Ag2PbHfS4 (C2/m)

The starting structure is that of AgBiSe2 (R-3m), with Se replaced by S and Bi replaced by equal parts of Pb and Hf in one ordered arrangement.

We optimised the atoms and lattice with plane-wave PBEsol in VASP, keeping the symmetry. For comparison we relaxed it with the machine-learned potential PET-OMat-S.

Computing times, on virtual CPUs of a shared server
Method | k-points | One run
PBEsol (VASP) | 11×11×6 | 4.2 min on 8 CPUs
PET-OMat-S | n/a | under 1 s on 1 CPU
One run is the wall time to compute the 8-atom cell from scratch, at fixed geometry with those k-points, plus any analysis of its bands, orbitals and charges, which differs between methods.

A machine-learned potential finds that this structure, once disturbed, distorts and gains at least 37 meV per atom. Spin-orbit coupling is left out of the properties listed below, though the crystal holds Pb. The formation energy's elemental references include the S8 molecule.

{"space_group": "C2/m (No. 12)", "abc_angstrom": [13.593, 3.722, 7.269], "angles": [90, 106.63, 90], "sites": [["S", "4i", 0.3816, 0, 0.2169], ["S", "4i", 0.107, 0, 0.2077], ["Ag", "4i", 0.7426, 0, 0.1543], ["Hf", "2b", 0, 0.5, 0], ["Pb", "2c", 0, 0, 0.5]]}

Pb has 6 S at 2.90 Å.

Property | PBEsol | PET-OMat-S
Band gap (eV) | 0.36 | n/a
Formation energy (eV/atom) | −0.704 | −0.694
Volume per atom (Å³) | 22.02 | 23.34

In PBEsol the gap is direct; the valence edge is mainly S p; the conduction edge is mainly Hf d.

At 0 K, PET-OMat-S finds it unstable against strain.